Relaxed structures: BaAg2CuF8

One point defect at a time was put into BaAg2CuF8: Ag vacancy (4-fold site); Cu interstitial; Ba interstitial. The perfect cell has 24 atoms. Its lattice was held, and the atoms relaxed.

BaAg2CuF8 (I-4), spin-polarized, relaxed in r2SCAN:
{"group": "I-4", "cell": {"a": 5.966, "c": 9.403}, "sites": [["Ag", "2a", 0, 0, 0], ["Ag", "2d", 0, 0.5, 0.75], ["Ba", "2b", 0, 0, 0.5], ["Cu", "2c", 0, 0.5, 0.25], ["F", "8g", 0.0727, 0.6837, 0.9906], ["F", "8g", 0.1389, 0.786, 0.2668]]}

BaAg2CuF8 (I-4), spin-polarized, relaxed in PBEsol:
{"group": "I-4", "cell": {"a": 5.904, "c": 9.531}, "sites": [["Ag", "2a", 0, 0, 0], ["Ag", "2d", 0, 0.5, 0.75], ["Ba", "2b", 0, 0, 0.5], ["Cu", "2c", 0, 0.5, 0.25], ["F", "8g", 0.0834, 0.6808, 0.9903], ["F", "8g", 0.142, 0.7861, 0.2655]]}

A neutral Ag vacancy (4-fold site) in BaAg2CuF8 (I-4), 24-atom cell, spin-polarized, relaxed in r2SCAN:
{"group": "P-4", "cell": {"a": 5.966, "c": 9.403}, "sites": [["Ag", "1d", 0.5, 0.5, 0.5], ["Ag", "2g", 0, 0.5, 0.8101], ["Ba", "1b", 0, 0, 0.5], ["Ba", "1c", 0.5, 0.5, 0], ["Cu", "2g", 0, 0.5, 0.2494], ["F", "4h", 0.1083, 0.6809, 0.9816], ["F", "4h", 0.1464, 0.7685, 0.2687], ["F", "4h", 0.1844, 0.4379, 0.5149], ["F", "4h", 0.2736, 0.3556, 0.2466]]}

A neutral Ag vacancy (4-fold site) in BaAg2CuF8 (I-4), 24-atom cell, spin-polarized, relaxed in PBEsol:
{"group": "P-4", "cell": {"a": 5.904, "c": 9.531}, "sites": [["Ag", "1d", 0.5, 0.5, 0.5], ["Ag", "2g", 0, 0.5, 0.8142], ["Ba", "1b", 0, 0, 0.5], ["Ba", "1c", 0.5, 0.5, 0], ["Cu", "2g", 0, 0.5, 0.25], ["F", "4h", 0.1126, 0.683, 0.9823], ["F", "4h", 0.1462, 0.7709, 0.2689], ["F", "4h", 0.1836, 0.4269, 0.5125], ["F", "4h", 0.2753, 0.3543, 0.2465]]}

A neutral Cu interstitial in BaAg2CuF8 (I-4), 24-atom cell, spin-polarized, relaxed in r2SCAN:
25
Lattice="0 5.9659 0 5.9659 0 0 0 0 -9.4028" pbc="T T T"
Ag 0.94 5.921 -8.854
Ba 3.328 2.897 -8.721
F 0.82 2.373 -8.484
F 3.211 0.19 -8.444
F 5.463 0.706 -6.905
Cu 0.275 2.411 -6.699
F 1.114 4.138 -6.658
F 4.086 4.024 -6.465
Ag 2.983 5.821 -6.449
F 2.348 1.799 -6.168
F 5.527 2.352 -4.943
Ba 5.758 5.161 -4.74
F 2.428 5.518 -4.431
Ag 3.301 2.808 -4.331
F 1.44 3.386 -3.377
F 4.104 0.652 -2.933
Cu 2.288 0.296 -2.659
F 4.631 3.855 -2.696
F 0.504 5.925 -2.401
Ag 0.261 2.616 -1.853
Cu 4.58 5.536 -1.406
F 2.161 1.637 -1.318
F 2.706 4.768 -1.149
F 5.002 1.331 -0.618
F 5.314 4.419 -0.134

A neutral Cu interstitial in BaAg2CuF8 (I-4), 24-atom cell, spin-polarized, relaxed in PBEsol:
25
Lattice="0 5.9037 0 5.9037 0 0 0 0 -9.5314" pbc="T T T"
Ag 0.925 0.001 -8.98
Ba 3.369 2.84 -8.815
F 3.149 0.204 -8.604
F 0.873 2.428 -8.497
F 5.425 0.706 -7.069
Cu 0.276 2.39 -6.738
F 4.142 3.952 -6.576
F 1.077 4.098 -6.578
Ag 2.856 5.707 -6.565
F 2.382 1.821 -6.12
F 5.4 2.191 -5.018
Ba 5.624 5.248 -4.812
Ag 3.308 2.804 -4.462
F 2.341 5.528 -4.453
F 1.474 3.25 -3.544
F 4.028 0.698 -2.927
F 4.536 3.711 -2.925
Cu 2.201 0.329 -2.687
F 0.449 5.704 -2.392
Ag 0.277 2.666 -1.945
Cu 4.504 5.511 -1.404
F 2.063 1.59 -1.266
F 2.783 4.645 -1.187
F 5.029 1.395 -0.641
F 5.306 4.377 -0.17
